Relaxed structures: Ti2SiGe

Biaxial strain was applied to Ti2SiGe in the (001) plane. Positive strain is tensile. Indices refer to the conventional cell of the ordered crystal (Pmmm). The atoms and the rest of the lattice relaxed, so that the only stress is the imposed one.

Ti2SiGe (Pmmm), -0.5% biaxial strain in the (001) plane, relaxed in PBEsol (GPAW):
{"group": "Pmmm", "cell": {"a": 3.609, "b": 3.754, "c": 4.385}, "sites": [["Ge", "1f", 0.5, 0.5, 0], ["Si", "1g", 0, 0.5, 0.5], ["Ti", "1a", 0, 0, 0], ["Ti", "1d", 0.5, 0, 0.5]]}

Ti2SiGe (Pmmm), -1% biaxial strain in the (001) plane, relaxed in PBEsol (GPAW):
{"group": "Pmmm", "cell": {"a": 3.591, "b": 3.735, "c": 4.413}, "sites": [["Ge", "1f", 0.5, 0.5, 0], ["Si", "1g", 0, 0.5, 0.5], ["Ti", "1a", 0, 0, 0], ["Ti", "1d", 0.5, 0, 0.5]]}

Ti2SiGe (Pmmm), -1.5% biaxial strain in the (001) plane, other dimensions held, relaxed in PBEsol (GPAW):
{"group": "Pmmm", "cell": {"a": 3.573, "b": 3.716, "c": 4.352}, "sites": [["Ge", "1f", 0.5, 0.5, 0], ["Si", "1g", 0, 0.5, 0.5], ["Ti", "1a", 0, 0, 0], ["Ti", "1d", 0.5, 0, 0.5]]}
